Magnetic moments of Tb4CoP (P4/mcc)

The starting structure is that of Hf4CoP (P4/mcc), with Hf replaced by Tb.

VASP relaxed the atoms and the lattice in PBE, with PBE PAW potentials (P, Co, Tb_3), a 520 eV cutoff, Gaussian smearing of 0.1 eV and 4×4×5 k-points along the computed cell's own vectors. The spins are collinear and spin–orbit coupling is left out, so no moment has an orbital part. An atom's moment is the part within a sphere round it, so the atoms' moments needn't add up to the cell's.

Computing times, on virtual CPUs of a shared Intel Xeon server
Method | k-points | Work | Runs | Total CPU time
PBE (VASP) | 4×4×5 | 1 cell of 12 atoms, relaxed | 9 | 8.1 h
A total includes any relaxation, mostly from another method's geometry, and further runs for band edges, spin states, other properties or references, whose cells and meshes can differ.

The 4f electrons of Tb are frozen in the core, as in Tb³⁺, so no computed moment includes theirs. By Hund's rules the free ion has 9 μB, from spin and orbit together, and a crystal's field can lower that. The PBE formation energy is against the pure elements, each relaxed by the same method, and has no fitted corrections. In a test on known compounds, such values lay typically 0.05 eV per atom from measured enthalpies, and over 0.18 in one case of ten. It doesn't show whether the crystal is stable against other compounds.

The crystal is tetragonal (P4/mcc). Its 12-atom cell in JSON:
{"lattice_angstrom": [[6.7767, 0.0, 0.0], [0.0, 6.7767, 0.0], [0.0, 0.0, 6.2878]], "species": ["P", "P", "Co", "Co", "Tb", "Tb", "Tb", "Tb", "Tb", "Tb", "Tb", "Tb"], "fractional": [[0.5, 0.5, 0.25], [0.5, 0.5, 0.75], [0.0, 0.0, 0.25], [0.0, 0.0, 0.75], [0.1761, 0.684, 0.5], [0.8239, 0.316, 0.5], [0.684, 0.8239, 0.5], [0.316, 0.1761, 0.5], [0.1761, 0.316, 0.0], [0.8239, 0.684, 0.0], [0.684, 0.1761, 0.0], [0.316, 0.8239, 0.0]]}

Spin moments in μB, without the 4f electrons of Tb, in the same order of atoms:
PBE: 0.00 0.00 0.00 0.00 0.03 0.03 0.03 0.03 0.03 0.03 0.03 0.03

Net spin moment of the 12-atom cell, without the 4f electrons of Tb: PBE gives 0.38 μB
Formation energy: PBE gives −0.482 eV/atom
Volume: PBE gives 24.06 Å³ per atom

In PBE the state given has no atom with a moment of 0.1 μB or more, and no gap or one of under 0.1 eV. Its spins started with sizes of 2.5 μB on Co. The crystal was first relaxed from a start with parallel spins, and two other patterns of signs were then tried at that geometry. Both ended with much the same moments as the first. An order that wasn't tried may lie lower. The relaxation kept the symmetry of the atoms and their starting spins. Any distortions of under 0.02 Å were then averaged out.